Relaxed structures from a DFT study of Sr on Mg's site in MgO (Fm-3m)

They can include metastable forms and reference structures, such as a clean host or a free molecule. Learned potentials proposed many of the starting structures, and made any amorphous part.

A periodic cell (Mg38O39Sr), relaxed in r2SCAN:
78
Lattice="-6.306 4.204 6.306 -6.306 -6.306 4.204 6.306 4.204 6.306" pbc="T T T"
O -2.099 -2.099 2.094
Mg -2.142 0.001 2.137
O 0.001 0.001 2.278
Mg -4.162 -4.168 4.197
O -4.188 -2.087 4.192
Mg -2.098 -2.093 4.2
Mg -4.205 -0.002 4.21
O -2.116 0.006 4.217
Mg 0.001 0.009 4.245
O -4.205 2.105 4.203
Mg -2.095 2.101 4.206
O 0.001 2.121 4.215
Mg 2.096 2.101 4.206
Mg -6.305 -4.168 6.337
O -4.204 -4.211 6.297
O -6.305 -2.094 6.307
Mg -4.205 -2.104 6.291
O -2.116 -2.111 6.285
Mg -6.305 -0.048 6.312
O -4.187 -0.019 6.309
Mg -2.099 -0.013 6.302
O 0.001 0.004 6.291
O -6.305 1.921 6.303
Mg -4.163 2.062 6.304
O -2.083 2.082 6.306
Mg 0.001 2.1 6.298
O 2.084 2.083 6.305
Mg -2.05 4.202 6.301
O -8.389 -2.108 8.386
Mg -6.305 -2.1 8.403
O -4.221 -2.108 8.386
Mg -2.142 -2.107 8.367
Mg -8.4 -0.008 8.404
O -6.305 -0.017 8.424
Mg -4.209 -0.008 8.405
O -2.099 -0.006 8.408
Mg 0.001 0.034 8.366
Mg -6.305 2.065 8.441
O -4.204 2.105 8.399
Mg -2.094 2.107 8.402
O 0.001 2.115 8.383
Mg 2.096 2.107 8.402
Mg -4.162 4.205 8.442
O -2.082 4.206 8.421
Mg 0.001 4.198 8.404
O 2.084 4.207 8.421
O -10.326 -2.104 10.505
O -6.305 -2.104 10.505
Mg -4.253 -2.104 10.506
O -2.284 -2.104 10.505
O -8.388 0.015 10.502
Mg -6.305 -0.002 10.509
O -4.221 0.016 10.502
Mg -2.141 0.037 10.503
O 0.001 0.178 10.503
O -6.304 2.093 10.516
Mg -4.204 2.111 10.505
O -2.116 2.117 10.498
Mg 0.002 2.146 10.494
O -4.188 4.209 10.523
Mg -2.099 4.203 10.516
O 0.001 4.192 10.499
O -2.099 6.308 10.509
Mg 0.001 6.267 10.47
Mg -8.4 -0.003 12.601
O -6.305 -0.023 12.592
Mg -4.209 -0.003 12.601
O -2.1 -0.006 12.603
Mg -6.305 2.089 12.562
O -4.188 2.093 12.591
Mg -2.099 2.1 12.597
Mg -4.205 4.192 12.608
O -2.116 4.185 12.614
Mg -2.143 6.267 12.61
O -6.305 2.097 14.53
Mg -4.162 2.097 14.672
O -4.205 4.197 14.714
Sr -6.305 2.101 16.812

A periodic cell (Mg79O80Sr), relaxed in r2SCAN:
160
Lattice="-4.204 8.408 8.408 -8.408 8.408 -4.204 -4.204 -8.408 8.408" pbc="T T T"
O -4.204 4.204 -2.102
Mg -8.409 6.262 -2.059
O -6.308 6.306 -2.103
O -8.412 8.408 -1.916
Sr 0.001 0 0
O -4.227 2.121 -0.004
Mg -2.146 2.146 -0.001
Mg -8.41 4.195 0.011
O -6.31 4.207 0.001
Mg -4.215 4.213 -0.002
Mg -10.513 6.305 0.009
O -8.412 6.287 0.023
Mg -6.309 6.305 0.01
Mg -10.513 10.511 0.009
Mg -8.414 8.408 0.054
Mg -6.306 0 2.102
O -4.228 0 2.117
Mg -2.148 0 2.142
O -10.511 2.101 2.104
Mg -8.399 2.103 2.105
O -6.306 2.105 2.102
Mg -4.214 2.103 2.099
O -2.101 2.101 2.1
Mg -10.509 4.214 2.102
O -8.408 4.201 2.106
Mg -6.306 4.204 2.102
O -4.205 4.201 2.098
O -10.512 6.309 2.105
Mg -8.409 6.3 2.106
O -6.306 6.304 2.102
Mg -10.519 8.408 2.105
O -8.413 8.408 2.107
Mg -6.306 8.408 2.102
O -10.512 10.507 2.105
Mg -8.409 10.516 2.107
Mg -10.509 12.602 2.102
O -2.102 -4.204 4.204
Mg -6.301 -2.108 4.205
O -4.206 -2.1 4.199
O -10.325 0 4.207
Mg -8.355 0 4.209
O -6.302 0 4.209
Mg -4.217 0 4.21
O -2.127 0 4.224
Mg -10.466 2.145 4.204
O -8.385 2.121 4.208
Mg -6.301 2.108 4.205
O -4.206 2.1 4.199
O -10.491 4.227 4.205
Mg -8.397 4.213 4.206
O -6.302 4.207 4.203
Mg -4.202 4.195 4.193
O -2.102 4.204 4.204
Mg -10.505 6.311 4.203
O -8.403 6.308 4.203
Mg -6.303 6.305 4.195
O -4.2 6.287 4.181
O -10.513 8.408 4.198
Mg -8.414 8.408 4.192
O -6.32 8.408 4.18
Mg -10.504 10.505 4.203
O -8.403 10.508 4.203
O -10.491 12.589 4.205
Mg -6.306 -4.194 6.305
O -4.203 -4.18 6.287
Mg -8.4 -2.103 6.309
O -6.303 -2.099 6.308
Mg -4.205 -2.096 6.3
O -8.388 0 6.33
Mg -6.303 0 6.315
O -4.21 0.001 6.309
Mg -12.613 2.145 6.349
O -10.512 2.101 6.305
Mg -8.399 2.103 6.309
O -6.303 2.099 6.308
Mg -4.205 2.097 6.301
O -12.613 4.227 6.325
Mg -10.51 4.213 6.307
O -8.408 4.204 6.306
Mg -6.306 4.195 6.305
O -4.203 4.181 6.287
Mg -12.611 6.311 6.311
O -10.513 6.309 6.304
Mg -8.416 6.305 6.303
O -6.304 6.307 6.307
Mg -4.203 6.263 6.263
O -12.606 8.408 6.303
Mg -10.513 8.408 6.297
O -8.428 8.408 6.282
Mg -6.346 8.408 6.26
Mg -12.611 10.504 6.312
O -10.513 10.507 6.304
Mg -8.417 10.511 6.303
O -12.613 12.588 6.325
Mg -10.51 12.602 6.307
Mg -10.47 0 6.352
O -4.204 -6.112 8.408
O -6.325 -4.181 8.407
Mg -4.204 -4.143 8.408
O -8.413 -2.1 8.409
Mg -6.312 -2.097 8.409
O -4.204 -2.087 8.408
O -10.496 0 8.432
Mg -8.402 0 8.42
O -6.303 0 8.414
Mg -4.204 0 8.408
O -12.616 2.121 8.431
Mg -10.513 2.103 8.417
O -8.413 2.1 8.409
Mg -6.312 2.097 8.408
O -4.204 2.088 8.408
Mg -4.204 4.143 8.408
Mg -12.614 4.213 8.419
O -10.514 4.201 8.409
Mg -8.419 4.195 8.406
O -6.325 4.181 8.407
O -4.204 6.112 8.408
O -12.61 6.308 8.413
Mg -10.514 6.3 8.407
O -8.431 6.287 8.404
Mg -6.35 6.262 8.408
O -14.689 8.408 8.388
Mg -12.599 8.408 8.402
O -10.514 8.408 8.403
Mg -8.461 8.408 8.403
O -6.491 8.408 8.404
O -12.611 10.508 8.413
Mg -10.515 10.516 8.407
Mg -6.307 -4.195 10.51
Mg -8.407 -2.108 10.505
O -6.305 -2.099 10.507
O -8.403 0 10.505
Mg -6.297 0 10.507
O -10.51 2.105 10.51
Mg -8.407 2.108 10.505
O -6.304 2.099 10.507
O -12.611 4.207 10.514
Mg -10.51 4.204 10.51
O -8.409 4.207 10.506
Mg -6.307 4.195 10.51
O -14.715 6.307 10.512
Mg -12.602 6.305 10.513
O -10.51 6.304 10.51
Mg -8.418 6.305 10.507
O -6.305 6.307 10.508
Mg -14.668 8.408 10.47
O -12.588 8.408 10.495
Mg -6.303 -2.103 12.604
Mg -8.402 0 12.558
Mg -10.507 2.103 12.602
O -8.404 2.121 12.589
Mg -6.303 2.103 12.603
Mg -12.601 4.195 12.614
O -10.506 4.201 12.612
Mg -8.406 4.213 12.601
Mg -14.67 6.262 12.613
O -12.589 6.287 12.616
O -8.404 0 14.528
O -10.508 2.102 14.715
Mg -8.407 2.146 14.671

A periodic cell (Mg38O39Sr), relaxed in HSE06:
78
Lattice="-6.306 4.204 6.306 -6.306 -6.306 4.204 6.306 4.204 6.306" pbc="T T T"
O -2.099 -2.099 2.094
Mg -2.142 0.001 2.137
O 0.001 0.001 2.278
Mg -4.162 -4.168 4.197
O -4.188 -2.087 4.192
Mg -2.098 -2.093 4.2
Mg -4.205 -0.002 4.21
O -2.116 0.006 4.217
Mg 0.001 0.009 4.245
O -4.205 2.105 4.203
Mg -2.095 2.101 4.206
O 0.001 2.121 4.215
Mg 2.096 2.101 4.206
Mg -6.305 -4.168 6.337
O -4.204 -4.211 6.297
O -6.305 -2.094 6.307
Mg -4.205 -2.104 6.291
O -2.116 -2.111 6.285
Mg -6.305 -0.048 6.312
O -4.187 -0.019 6.309
Mg -2.099 -0.013 6.302
O 0.001 0.004 6.291
O -6.305 1.921 6.303
Mg -4.163 2.062 6.304
O -2.083 2.082 6.306
Mg 0.001 2.1 6.298
O 2.084 2.083 6.305
Mg -2.05 4.202 6.301
O -8.389 -2.108 8.386
Mg -6.305 -2.1 8.403
O -4.221 -2.108 8.386
Mg -2.142 -2.107 8.367
Mg -8.4 -0.008 8.404
O -6.305 -0.017 8.424
Mg -4.209 -0.008 8.405
O -2.099 -0.006 8.408
Mg 0.001 0.034 8.366
Mg -6.305 2.065 8.441
O -4.204 2.105 8.399
Mg -2.094 2.107 8.402
O 0.001 2.115 8.383
Mg 2.096 2.107 8.402
Mg -4.162 4.205 8.442
O -2.082 4.206 8.421
Mg 0.001 4.198 8.404
O 2.084 4.207 8.421
O -10.326 -2.104 10.505
O -6.305 -2.104 10.505
Mg -4.253 -2.104 10.506
O -2.284 -2.104 10.505
O -8.388 0.015 10.502
Mg -6.305 -0.002 10.509
O -4.221 0.016 10.502
Mg -2.141 0.037 10.503
O 0.001 0.178 10.503
O -6.304 2.093 10.516
Mg -4.204 2.111 10.505
O -2.116 2.117 10.498
Mg 0.002 2.146 10.494
O -4.188 4.209 10.523
Mg -2.099 4.203 10.516
O 0.001 4.192 10.499
O -2.099 6.308 10.509
Mg 0.001 6.267 10.47
Mg -8.4 -0.003 12.601
O -6.305 -0.023 12.592
Mg -4.209 -0.003 12.601
O -2.1 -0.006 12.603
Mg -6.305 2.089 12.562
O -4.188 2.093 12.591
Mg -2.099 2.1 12.597
Mg -4.205 4.192 12.608
O -2.116 4.185 12.614
Mg -2.143 6.267 12.61
O -6.305 2.097 14.53
Mg -4.162 2.097 14.672
O -4.205 4.197 14.714
Sr -6.305 2.101 16.812

A periodic cell (Mg38O39Sr, charge +1, net moment 1 μB), relaxed in HSE06:
78
Lattice="-6.306 4.204 6.306 -6.306 -6.306 4.204 6.306 4.204 6.306" pbc="T T T"
O -2.093 -2.096 2.091
Mg -2.122 0.003 2.188
O 0 0.002 2.277
Mg -4.174 -4.133 4.195
O -4.186 -2.079 4.187
Mg -2.097 -2.096 4.203
Mg -4.205 -0.004 4.213
O -2.116 0.008 4.224
Mg 0.005 0.013 4.248
O -4.208 2.103 4.204
Mg -2.099 2.107 4.211
O 0.003 2.129 4.22
Mg 2.104 2.104 4.209
Mg -6.303 -4.163 6.344
O -4.208 -4.208 6.296
O -6.302 -2.093 6.319
Mg -4.205 -2.102 6.287
O -2.116 -2.115 6.276
Mg -6.301 -0.051 6.315
O -4.187 -0.027 6.313
Mg -2.097 -0.01 6.297
O 0.004 0.016 6.29
O -6.306 1.92 6.305
Mg -4.173 2.026 6.305
O -2.099 2.097 6.306
Mg -0.004 2.101 6.295
O 2.108 2.105 6.306
O -4.073 4.201 6.301
Mg 2.012 4.201 6.301
Mg -2.122 -2.108 8.312
O -8.406 -2.109 8.399
Mg -6.31 -2.099 8.404
O -4.197 -2.109 8.408
Mg -8.405 -0.014 8.41
O -6.303 -0.024 8.431
Mg -4.202 -0.011 8.407
O -2.094 -0.009 8.408
Mg 0.002 0.042 8.36
Mg -6.303 2.056 8.447
O -4.208 2.105 8.4
Mg -2.099 2.112 8.395
O 0.003 2.122 8.373
Mg 2.104 2.109 8.399
O -2.1 4.207 8.406
Mg -0.004 4.197 8.401
O 2.109 4.207 8.397
Mg -4.174 4.207 8.477
Mg -8.347 -2.104 10.505
O -6.31 -2.104 10.505
O -2.23 -2.102 10.505
Sr -0.003 -2.099 10.506
O -8.406 0.001 10.499
Mg -6.31 -0.004 10.509
O -4.197 -0.008 10.5
Mg -2.122 0.089 10.501
O 0 0.178 10.501
O -6.302 2.081 10.517
Mg -4.205 2.114 10.507
O -2.116 2.126 10.494
Mg 0.005 2.148 10.49
O -4.186 4.214 10.53
Mg -2.098 4.198 10.513
O 0.004 4.191 10.486
O -2.093 6.31 10.513
Mg 0.002 6.261 10.46
Mg -8.405 -0.009 12.595
O -6.303 -0.031 12.584
Mg -4.202 -0.006 12.598
O -2.094 -0.007 12.599
Mg -6.301 2.085 12.559
O -4.186 2.088 12.582
Mg -2.098 2.104 12.598
Mg -4.205 4.188 12.605
O -2.115 4.177 12.617
Mg -2.124 6.213 12.611
O -6.306 2.096 14.529
Mg -4.174 2.096 14.635
O -4.208 4.197 14.712

A periodic cell (Mg38O39Sr), relaxed in DD-RSH-CAM:
78
Lattice="-6.306 4.204 6.306 -6.306 -6.306 4.204 6.306 4.204 6.306" pbc="T T T"
O -2.099 -2.098 2.093
Mg -2.149 0.002 2.142
O 0.001 0.003 2.282
Mg -4.155 -4.161 4.195
O -4.186 -2.085 4.193
Mg -2.099 -2.093 4.2
Mg -4.205 -0.003 4.211
O -2.118 0.005 4.218
Mg 0.002 0.009 4.238
O -4.204 2.104 4.205
Mg -2.094 2.101 4.207
O 0.001 2.124 4.216
Mg 2.096 2.101 4.207
Mg -6.305 -4.157 6.343
O -4.205 -4.209 6.296
O -6.305 -2.084 6.312
Mg -4.205 -2.102 6.29
O -2.119 -2.111 6.282
Mg -6.305 -0.039 6.312
O -4.185 -0.02 6.308
Mg -2.099 -0.013 6.3
O 0.001 0.009 6.284
O -6.304 1.916 6.307
Mg -4.154 2.055 6.306
O -2.079 2.08 6.306
Mg 0.002 2.101 6.297
O 2.083 2.079 6.306
O 4.017 4.201 6.3
O -8.385 -2.108 8.383
Mg -6.305 -2.099 8.405
O -4.224 -2.108 8.383
Mg -2.15 -2.108 8.358
Mg -8.4 -0.009 8.405
O -6.305 -0.019 8.427
Mg -4.21 -0.009 8.404
O -2.099 -0.007 8.407
Mg 0.001 0.04 8.356
O -4.205 2.106 8.4
Mg -2.094 2.107 8.403
O 0.001 2.117 8.38
Mg 2.096 2.107 8.403
Mg -4.154 4.206 8.448
O -2.08 4.206 8.424
Mg 0.001 4.198 8.403
O 2.082 4.206 8.424
Mg -6.305 2.058 8.452
O -10.321 -2.104 10.505
Mg -8.362 -2.103 10.506
O -6.305 -2.104 10.506
Mg -4.248 -2.104 10.506
O -8.386 0.019 10.501
Mg -6.305 -0.002 10.511
O -4.224 0.018 10.501
Mg -2.15 0.043 10.502
O 0 0.182 10.501
O -6.306 2.09 10.524
Mg -4.206 2.111 10.507
O -2.12 2.119 10.499
Mg 0 2.138 10.495
O -4.184 4.21 10.524
Mg -2.098 4.201 10.517
O 0.002 4.183 10.496
O -2.099 6.308 10.511
Mg 0.002 6.256 10.464
Mg -8.4 -0.003 12.601
O -6.305 -0.025 12.592
Mg -4.21 -0.003 12.601
O -2.099 -0.006 12.602
Mg -6.304 2.089 12.569
O -4.184 2.093 12.589
Mg -2.099 2.101 12.597
Mg -4.206 4.191 12.606
O -2.119 4.183 12.615
Mg -2.148 6.258 12.611
O -6.305 2.095 14.525
Mg -4.155 2.096 14.664
O -4.205 4.197 14.713
Sr -6.304 2.1 16.811

A periodic cell (Mg38O39Sr, charge +1, net moment 1 μB), relaxed in DD-RSH-CAM:
78
Lattice="-6.306 4.204 6.306 -6.306 -6.306 4.204 6.306 4.204 6.306" pbc="T T T"
O -2.091 -2.088 2.082
Mg -2.123 0.003 2.245
O -0.012 0.001 2.28
Mg -4.163 -4.147 4.193
O -4.185 -2.079 4.185
Mg -2.097 -2.103 4.205
Mg -4.209 -0.002 4.218
O -2.119 0.006 4.236
Mg 0.012 0.013 4.247
O -4.204 2.1 4.201
Mg -2.096 2.111 4.218
O 0.004 2.13 4.222
Mg 2.105 2.106 4.209
O -4.204 -4.206 6.299
O -6.298 -2.092 6.318
Mg -4.209 -2.104 6.282
O -2.119 -2.112 6.264
Mg -6.294 -0.05 6.316
O -4.185 -0.027 6.315
Mg -2.097 -0.003 6.295
O 0.008 0.015 6.289
O -6.319 1.918 6.304
Mg -4.163 2.041 6.306
O -2.095 2.084 6.309
Mg -0.015 2.096 6.296
O 2.119 2.124 6.305
Mg 1.925 4.201 6.301
Mg -6.301 -4.158 6.352
Mg -2.123 -2.108 8.255
O -8.401 -2.112 8.387
Mg -6.321 -2.099 8.399
O -4.187 -2.108 8.427
Mg -8.402 -0.021 8.413
O -6.302 -0.025 8.432
Mg -4.201 -0.012 8.408
O -2.091 -0.017 8.417
Mg 0.005 0.049 8.355
O -4.204 2.102 8.403
Mg -2.096 2.119 8.392
O 0.005 2.123 8.373
Mg 2.105 2.11 8.398
O -2.095 4.211 8.419
Mg -0.015 4.197 8.407
O 2.119 4.206 8.379
Mg -6.301 2.049 8.451
Mg -4.162 4.208 8.462
Sr -12.583 -2.104 10.505
O -10.358 -2.104 10.505
Mg -8.38 -2.104 10.505
O -6.338 -2.104 10.505
O -2.228 -2.101 10.505
O -8.401 0.014 10.496
Mg -6.321 0.002 10.51
O -4.186 -0.027 10.501
Mg -2.122 0.146 10.5
O -0.012 0.18 10.502
O -6.298 2.082 10.517
Mg -4.209 2.119 10.505
O -2.119 2.137 10.497
Mg 0.012 2.148 10.49
O -4.185 4.216 10.53
Mg -2.097 4.196 10.506
O 0.008 4.19 10.488
O -2.091 6.319 10.521
Mg 0.005 6.256 10.454
Mg -8.402 -0.013 12.588
O -6.302 -0.032 12.584
Mg -4.201 -0.008 12.597
O -2.091 -0.016 12.592
Mg -6.294 2.085 12.559
O -4.185 2.086 12.582
Mg -2.097 2.106 12.606
Mg -4.209 4.183 12.607
O -2.119 4.165 12.615
Mg -2.123 6.156 12.611
O -6.318 2.097 14.526
Mg -4.163 2.094 14.65
O -4.204 4.2 14.709
